Relaxed structures: Bi2Se

In Bi2Se, one Se atom in 8 was replaced by C, P or Te. All runs used one cell of 24 atoms, in which the atoms and the lattice relaxed.

C substituting for Se in Bi2Se (I41/amd), 1 in 8, relaxed in PBEsol (VASP):
{"group": "I-42m", "cell": {"a": 11.473, "c": 11.038}, "sites": [["Bi", "8i", 0.1063, 0.1063, 0.357], ["Bi", "8i", 0.1256, 0.1256, 0.8069], ["Bi", "16j", 0.1265, 0.3724, 0.9404], ["C", "2b", 0, 0, 0.5], ["Se", "2a", 0, 0, 0], ["Se", "4d", 0, 0.5, 0.25], ["Se", "8i", 0.2408, 0.2408, 0.1314]]}

P substituting for Se in Bi2Se (I41/amd), 1 in 8, relaxed in PBEsol (VASP):
24
Lattice="-0.0013 -8.159 -5.5949 -8.1496 -0.0018 5.5955 0.0021 8.1592 -5.5951" pbc="T T T"
P -0.008 0.006 -8.377
Se -0.005 -4.097 -6.978
Se -0.004 4.103 -6.975
Bi -1.938 0.014 -6.451
Bi -6.118 -0.014 -6.254
Se -4.081 -4.072 -5.58
Se -4.081 4.089 -5.58
Bi -0.037 -2.04 -4.91
Bi -0.013 2.053 -4.907
Bi -0.013 -6.223 -4.717
Bi -0.034 6.237 -4.714
Se -4.07 0.008 -4.182
Bi -6.128 -4.064 -3.48
Bi -2.033 -4.097 -3.459
Bi -6.127 4.086 -3.48
Bi -2.033 4.071 -3.461
Se -0.015 0.003 -2.784
Bi -4.106 -6.12 -2.089
Bi -4.094 -2.02 -2.1
Bi -4.114 2.038 -2.092
Bi -4.082 6.135 -2.098
Bi -6.23 -0.015 -0.837
Bi -2.053 0.012 -0.665
Se -4.107 0.007 1.414

Te substituting for Se in Bi2Se (I41/amd), 1 in 8, relaxed in PBEsol (VASP):
{"group": "I-42m", "cell": {"a": 11.555, "c": 11.369}, "sites": [["Bi", "8i", 0.1245, 0.1245, 0.8139], ["Bi", "8i", 0.1305, 0.1305, 0.3022], ["Bi", "16j", 0.1246, 0.3744, 0.4357], ["Se", "2a", 0, 0, 0], ["Se", "4d", 0, 0.5, 0.25], ["Se", "8i", 0.2434, 0.2434, 0.62], ["Te", "2b", 0, 0, 0.5]]}
